Computed properties of AlGa3Se2S2Te2 (P1)

This crystal was modelled from Ga2Se2Te (I41md) by replacing 50% of the Se by S in an ordered pattern, then replacing 25% of the Ga by Al in an ordered pattern.

Method
r2SCAN: meta-GGA DFT (VASP), gave the structure
HSE06: hybrid DFT (VASP), relaxed for itself
PBEsol: plane-wave DFT (VASP), relaxed for itself

Computing times, on virtual CPUs of a shared Intel Xeon server
Method | k-points | One run
r2SCAN (VASP) | 4×4×5 | 4.3 min on 4 CPUs
PBEsol (VASP) | 4×4×5 | 6.8 min on 1 CPU
MS-PBEl (VASP) | 4×4×5 | 7.5 min on 2 CPUs
HSE06 (VASP) | 2×2×2 | 3.9 min on 4 CPUs
HSE12 (VASP) | 2×2×3 | 3.7 min on 6 CPUs
One run is the wall time to compute the 10-atom cell from scratch, at fixed geometry with those k-points, plus any analysis of its bands, orbitals and charges, which differs between methods. Semilocal runs correct the energies, forces and stresses of HSE06 (VASP) for a coarse k-mesh, and a single run's time leaves them out.

Spin-orbit coupling is left out of the properties listed below, though the crystal holds Te. The formation energy's elemental references include the S8 molecule. Optical values are for the mean permittivity over polarisations, from direct transitions, broadened by 0.1 eV or more, and lack excitons, local fields and phonons. They have a k-mesh of their own (6×6×8), which can leave them a few per cent off. The onset of absorption is not the band gap. In tests on known crystals, it was typically 23% too low in PBEsol and 8% too low in r2SCAN. The HSE06 k-mesh is coarse, which can put its gap about 0.05 eV off.

Structure
The crystal is triclinic (P1). Its primitive cell in extended XYZ format, in Å:
10
Lattice="-5.0922 3.6824 3.7447 5.1072 3.7045 3.7434 0.0005 -0.1907 -7.4778" pbc="T T T"
Al -1.107 0.769 -0.773
Ga -3.692 2.809 0.85
Ga -3.948 2.713 -2.874
Ga -1.411 4.382 -0.832
S -1.362 2.533 0.627
S -1.175 6.14 0.643
Se -3.778 4.423 2.657
Se -3.867 4.342 -1.079
Te -0.002 4.19 -2.969
Te 2.574 4.29 0.821

Stability
At 0 K, the machine-learned potential SevenNet-0 finds no imaginary vibration in a supercell of 80 atoms. Its r2SCAN energy of mixing from Ga2SeSTe and Al2SeSTe in the Cc structure is −3 meV/atom.

Properties
Property | Method and value
Band gap (eV) | r2SCAN gives 2.21, HSE06 gives 2.77, PBEsol gives 1.68
Formation energy (eV/atom) | r2SCAN gives −0.739, HSE06 gives −0.728, PBEsol gives −0.585
Volume per atom (Å³) | r2SCAN gives 27.44, HSE06 gives 27.65, PBEsol gives 26.53
Onset of strong absorption (10 per μm), in eV | r2SCAN gives 2.89, PBEsol gives 2.45

In r2SCAN the gap is indirect.